Orthorhombic MgBe3SeTe3 from first principles

MgBe3SeTe3 was modelled from HgZn3SeTe3 (Amm2; itself made from ZnTe by substitution) by replacing Hg by Mg, then replacing Zn by Be.

HSE06: hybrid DFT (VASP), gave the structure
r2SCAN: meta-GGA DFT (VASP), relaxed for itself
MACE-MPA-0: machine-learned potential, relaxed for itself
PBEsol: plane-wave DFT (GPAW), relaxed for itself

Computing times, on virtual CPUs of a shared Intel Xeon server
Method | k-points | One run
HSE06 (VASP) | 4×2×2 | not given
PBEsol (GPAW) | 8×5×5 | 2 min on 2 CPUs
r2SCAN (VASP) | 8×5×5 | not given
MACE-MPA-0 | n/a | under 1 s on 1 CPU
One run is the wall time to compute the 8-atom cell from scratch, at fixed geometry with those k-points, plus any analysis of its bands, orbitals and charges, which differs between methods. Semilocal runs correct the energies, forces and stresses of HSE06 (VASP) for a coarse k-mesh, and a single run's time leaves them out.

Spin-orbit coupling is left out of the properties listed below, though the crystal holds Te. The HSE06 k-mesh is coarse, which can put its gap about 0.05 eV off.

Orthorhombic, Amm2 (No. 38), with a = 4.023 Å, b = 8.135 Å, c = 11.599 Å
Be 4d (0, 0.240, 0.4955), 2b (1/2, 0, 0.2588)
Se 2a (0, 0, 0.3759)
Te 4e (1/2, 0.234, 0.1167), 2a (0, 0, 0.8937)
Mg 2b (1/2, 0, 0.7472)

Mg has 4 Te at 2.63 to 2.64 Å.

Property | HSE06 | r2SCAN | MACE-MPA-0 | PBEsol
Band gap (eV) | 2.25 | 1.92 | n/a | 1.35
Formation energy (eV/atom) | −0.571 | −0.567 | −0.460 | −0.429
Volume per atom (Å³) | 23.72 | 24.02 | 24.38 | 23.49
Bulk modulus (GPa) | n/a | n/a | 56 | n/a

In HSE06 the gap is direct; the valence edge is mainly Te p.

At 0 K, MACE-MPA-0 finds no imaginary vibration in a supercell of 16 atoms.